Relaxed structures: Hf4AuGeC2

In Hf4AuGeC2, every Au atom was replaced by Cu or Zn. Each began in the structure of Hf4AuGeC2, and the atoms and the lattice relaxed within its symmetry.

Hf4AuGeC2 (P-6m2), relaxed in optB86b-vdW (VASP):
{"group": "P-6m2", "cell": {"a": 3.281, "c": 13.761}, "sites": [["Au", "1e", "2/3", "1/3", 0], ["C", "2h", "1/3", "2/3", 0.2539], ["Ge", "1b", 0, 0, 0.5], ["Hf", "2g", 0, 0, 0.1609], ["Hf", "2i", "2/3", "1/3", 0.3443]]}

Hf4CuGeC2 (P-6m2), relaxed in PBEsol (our DFT code):
{"group": "P-6m2", "cell": {"a": 3.246, "c": 13.404}, "sites": [["C", "2h", "1/3", "2/3", 0.2487], ["Cu", "1e", "2/3", "1/3", 0], ["Ge", "1b", 0, 0, 0.5], ["Hf", "2g", 0, 0, 0.1521], ["Hf", "2i", "2/3", "1/3", 0.3412]]}

Hf4ZnGeC2 (P-6m2), relaxed in optB86b-vdW (VASP):
{"group": "P-6m2", "cell": {"a": 3.27, "c": 13.842}, "sites": [["C", "2h", "1/3", "2/3", 0.2536], ["Ge", "1b", 0, 0, 0.5], ["Hf", "2g", 0, 0, 0.1631], ["Hf", "2i", "2/3", "1/3", 0.3438], ["Zn", "1e", "2/3", "1/3", 0]]}

Hf4ZnGeC2 (P-6m2), held on the lattice of Hf4AuGeC2, relaxed in r2SCAN (our DFT code):
{"group": "P-6m2", "cell": {"a": 3.293, "c": 13.72}, "sites": [["C", "2h", "1/3", "2/3", 0.2545], ["Ge", "1b", 0, 0, 0.5], ["Hf", "2g", 0, 0, 0.1632], ["Hf", "2i", "2/3", "1/3", 0.3451], ["Zn", "1e", "2/3", "1/3", 0]]}

Hf4ZnGeC2 (P-6m2), held on the lattice of Hf4AuGeC2, relaxed in PBEsol (our DFT code):
{"group": "P-6m2", "cell": {"a": 3.26, "c": 13.702}, "sites": [["C", "2h", "1/3", "2/3", 0.2539], ["Ge", "1b", 0, 0, 0.5], ["Hf", "2g", 0, 0, 0.1631], ["Hf", "2i", "2/3", "1/3", 0.3445], ["Zn", "1e", "2/3", "1/3", 0]]}
